Relaxed structures: TiPdSi

Films of TiPdSi with (001) faces were cut to different thicknesses. Each has the bulk's composition, and bare surfaces. The in-plane lattice was held at the bulk's, and all atoms relaxed.

The (001) surface of TiPdSi (Pnma), 3.7 Å film, relaxed in r2SCAN:
6
Lattice="6.3376 0 0 0 3.7669 0 0 0 15.5962" pbc="T T F"
Si 4.901 0.942 6.791
Ti 3.027 2.825 6.819
Pd 0.937 0.942 7.476
Pd 5.401 2.825 8.121
Ti 3.311 0.942 8.777
Si 1.437 2.825 8.805

The (001) surface of TiPdSi (Pnma), 3.7 Å film, relaxed in PBEsol:
6
Lattice="6.2871 0 0 0 3.7471 0 0 0 15.5962" pbc="T T F"
Si 4.873 0.937 6.747
Ti 2.968 2.81 6.83
Pd 0.938 0.937 7.505
Pd 5.349 2.81 8.091
Ti 3.319 0.937 8.767
Si 1.414 2.81 8.849

The (001) surface of TiPdSi (Pnma), 3.7 Å film, relaxed in r2SCAN+D3(BJ):
6
Lattice="6.2961 0 0 0 3.744 0 0 0 15.5962" pbc="T T F"
Si 4.871 0.936 6.769
Ti 2.989 2.808 6.816
Pd 0.935 0.936 7.473
Pd 5.361 2.808 8.123
Ti 3.307 0.936 8.78
Si 1.425 2.808 8.827

The (001) surface of TiPdSi (Pnma), 7.4 Å film, relaxed in r2SCAN:
12
Lattice="6.3376 0 0 0 3.7669 0 0 0 19.2756" pbc="T T F"
Ti 3.056 2.825 6.711
Si 4.771 0.942 6.821
Pd 0.943 0.942 7.323
Pd 5.411 2.825 8.248
Si 1.499 2.825 8.749
Ti 3.332 0.942 9.111
Ti 0.163 0.942 10.164
Si 4.668 2.825 10.526
Pd 2.242 2.825 11.028
Pd 4.112 0.942 11.952
Si 1.602 0.942 12.454
Ti 6.225 2.825 12.564

The (001) surface of TiPdSi (Pnma), 7.4 Å film, relaxed in PBEsol:
12
Lattice="6.2871 0 0 0 3.7471 0 0 0 19.2756" pbc="T T F"
Ti 3.007 2.81 6.73
Si 4.763 0.937 6.809
Pd 0.953 0.937 7.338
Pd 5.36 2.81 8.231
Si 1.475 2.81 8.778
Ti 3.304 0.937 9.097
Ti 0.161 0.937 10.179
Si 4.619 2.81 10.498
Pd 2.216 2.81 11.045
Pd 4.096 0.937 11.938
Si 1.619 0.937 12.467
Ti 6.151 2.81 12.545

The (001) surface of TiPdSi (Pnma), 7.4 Å film, relaxed in r2SCAN+D3(BJ):
12
Lattice="6.2961 0 0 0 3.744 0 0 0 19.2756" pbc="T T F"
Ti 3.013 2.808 6.705
Si 4.75 0.936 6.8
Pd 0.95 0.936 7.314
Pd 5.372 2.808 8.238
Si 1.488 2.808 8.763
Ti 3.316 0.936 9.108
Ti 0.168 0.936 10.167
Si 4.636 2.808 10.513
Pd 2.224 2.808 11.038
Pd 4.098 0.936 11.962
Si 1.602 0.936 12.476
Ti 6.161 2.808 12.57

The (001) surface of TiPdSi (Pnma), 11.0 Å film, relaxed in r2SCAN:
18
Lattice="6.3376 0 0 0 3.7669 0 0 0 22.955" pbc="T T F"
Ti 3.041 2.825 6.687
Si 4.745 0.942 6.818
Pd 0.935 0.942 7.328
Pd 5.404 2.825 8.24
Si 1.499 2.825 8.729
Ti 3.355 0.942 9.111
Ti 0.168 0.942 10.186
Si 4.727 2.825 10.541
Pd 2.252 2.825 11.014
Pd 4.086 0.942 11.941
Si 1.611 0.942 12.414
Ti 6.17 2.825 12.769
Ti 2.982 2.825 13.844
Si 4.838 0.942 14.226
Pd 0.933 0.942 14.715
Pd 5.402 2.825 15.627
Si 1.593 2.825 16.137
Ti 3.296 0.942 16.268

The (001) surface of TiPdSi (Pnma), 11.0 Å film, relaxed in PBEsol:
18
Lattice="6.2871 0 0 0 3.7471 0 0 0 22.955" pbc="T T F"
Ti 2.998 2.81 6.709
Si 4.727 0.937 6.825
Pd 0.936 0.937 7.347
Pd 5.358 2.81 8.242
Si 1.482 2.81 8.753
Ti 3.33 0.937 9.115
Ti 0.171 0.937 10.196
Si 4.689 2.81 10.537
Pd 2.232 2.81 11.025
Pd 4.055 0.937 11.93
Si 1.598 0.937 12.418
Ti 6.116 2.81 12.759
Ti 2.957 2.81 13.84
Si 4.806 0.937 14.202
Pd 0.929 0.937 14.713
Pd 5.351 2.81 15.608
Si 1.56 2.81 16.13
Ti 3.289 0.937 16.246

The (001) surface of TiPdSi (Pnma), 11.0 Å film, relaxed in r2SCAN+D3(BJ):
18
Lattice="6.2961 0 0 0 3.744 0 0 0 22.955" pbc="T T F"
Ti 3.004 2.808 6.686
Si 4.713 0.936 6.815
Pd 0.931 0.936 7.327
Pd 5.365 2.808 8.248
Si 1.489 2.808 8.741
Ti 3.334 0.936 9.117
Ti 0.171 0.936 10.191
Si 4.697 2.808 10.541
Pd 2.236 2.808 11.017
Pd 4.06 0.936 11.938
Si 1.599 0.936 12.414
Ti 6.125 2.808 12.764
Ti 2.962 2.808 13.838
Si 4.807 0.936 14.214
Pd 0.931 0.936 14.707
Pd 5.365 2.808 15.628
Si 1.583 2.808 16.14
Ti 3.292 0.936 16.269

The (001) surface of TiPdSi (Pnma), 14.7 Å film, relaxed in r2SCAN:
24
Lattice="6.3376 0 0 0 3.7669 0 0 0 26.6344" pbc="T T F"
Ti 3.045 2.825 6.682
Si 4.749 0.942 6.805
Pd 0.94 0.942 7.325
Pd 5.407 2.825 8.233
Si 1.505 2.825 8.724
Ti 3.357 0.942 9.101
Ti 0.174 0.942 10.176
Si 4.73 2.825 10.531
Pd 2.251 2.825 11.008
Pd 4.091 0.942 11.929
Si 1.621 0.942 12.4
Ti 6.156 2.825 12.765
Ti 2.987 2.825 13.869
Si 4.79 0.942 14.234
Pd 0.922 0.942 14.705
Pd 5.42 2.825 15.626
Si 1.561 2.825 16.104
Ti 3.343 0.942 16.458
Ti 0.188 0.942 17.533
Si 4.674 2.825 17.91
Pd 2.238 2.825 18.402
Pd 4.108 0.942 19.309
Si 1.581 0.942 19.829
Ti 6.214 2.825 19.952

The (001) surface of TiPdSi (Pnma), 14.7 Å film, relaxed in PBEsol:
24
Lattice="6.2871 0 0 0 3.7471 0 0 0 26.6344" pbc="T T F"
Ti 3.006 2.81 6.711
Si 4.733 0.937 6.821
Pd 0.942 0.937 7.353
Pd 5.36 2.81 8.242
Si 1.487 2.81 8.755
Ti 3.332 0.937 9.116
Ti 0.173 0.937 10.191
Si 4.691 2.81 10.536
Pd 2.232 2.81 11.025
Pd 4.059 0.937 11.931
Si 1.606 0.937 12.406
Ti 6.102 2.81 12.766
Ti 2.959 2.81 13.868
Si 4.749 0.937 14.228
Pd 0.915 0.937 14.703
Pd 5.375 2.81 15.609
Si 1.548 2.81 16.099
Ti 3.317 0.937 16.443
Ti 0.189 0.937 17.518
Si 4.63 2.81 17.88
Pd 2.216 2.81 18.392
Pd 4.085 0.937 19.281
Si 1.589 0.937 19.814
Ti 6.15 2.81 19.923

The (001) surface of TiPdSi (Pnma), 14.7 Å film, relaxed in r2SCAN+D3(BJ):
24
Lattice="6.2961 0 0 0 3.744 0 0 0 26.6344" pbc="T T F"
Ti 3.01 2.808 6.69
Si 4.72 0.936 6.811
Pd 0.937 0.936 7.332
Pd 5.369 2.808 8.249
Si 1.495 2.808 8.743
Ti 3.338 0.936 9.115
Ti 0.177 0.936 10.19
Si 4.702 2.808 10.539
Pd 2.237 2.808 11.018
Pd 4.067 0.936 11.934
Si 1.61 0.936 12.406
Ti 6.114 2.808 12.767
Ti 2.966 2.808 13.867
Si 4.758 0.936 14.228
Pd 0.919 0.936 14.7
Pd 5.385 2.808 15.616
Si 1.554 2.808 16.096
Ti 3.326 0.936 16.445
Ti 0.19 0.936 17.52
Si 4.643 2.808 17.891
Pd 2.221 2.808 18.386
Pd 4.085 0.936 19.302
Si 1.572 0.936 19.824
Ti 6.158 2.808 19.945
